Relaxed structures: Li2CaTa2O7

In Li2CaTa2O7, every Ca atom was replaced by Sr or Cd. Each began in the structure of Li2CaTa2O7, and the atoms and the lattice relaxed within its symmetry.

Li2CaTa2O7 (I4/mmm), unstable to distortion according to a learned potential, relaxed in r2SCAN (VASP):
{"group": "I4/mmm", "cell": {"a": 3.929, "c": 18.158}, "sites": [["Ca", "2a", 0, 0, 0], ["Li", "4d", 0, 0.5, 0.25], ["O", "2b", 0, 0, 0.5], ["O", "4e", 0, 0, 0.2827], ["O", "8g", 0, 0.5, 0.101], ["Ta", "4e", 0, 0, 0.3867]]}

Li2CdTa2O7 (I4/mmm), unstable to distortion according to a learned potential, relaxed in PBEsol (VASP):
{"group": "I4/mmm", "cell": {"a": 3.926, "c": 18.116}, "sites": [["Cd", "2a", 0, 0, 0], ["Li", "4d", 0, 0.5, 0.25], ["O", "2b", 0, 0, 0.5], ["O", "4e", 0, 0, 0.2829], ["O", "8g", 0, 0.5, 0.1016], ["Ta", "4e", 0, 0, 0.3873]]}

Li2SrTa2O7 (I4/mmm), held on the lattice of Li2CaTa2O7, relaxed in r2SCAN (VASP):
{"group": "I4/mmm", "cell": {"a": 3.929, "c": 18.154}, "sites": [["Li", "4d", 0, 0.5, 0.25], ["O", "2b", 0, 0, 0.5], ["O", "4e", 0, 0, 0.2805], ["O", "8g", 0, 0.5, 0.1051], ["Sr", "2a", 0, 0, 0], ["Ta", "4e", 0, 0, 0.384]]}

Li2SrTa2O7 (I4/mmm), held on the lattice of Li2CaTa2O7, relaxed in PBEsol (VASP):
{"group": "I4/mmm", "cell": {"a": 3.923, "c": 18.176}, "sites": [["Li", "4d", 0, 0.5, 0.25], ["O", "2b", 0, 0, 0.5], ["O", "4e", 0, 0, 0.2813], ["O", "8g", 0, 0.5, 0.104], ["Sr", "2a", 0, 0, 0], ["Ta", "4e", 0, 0, 0.3849]]}
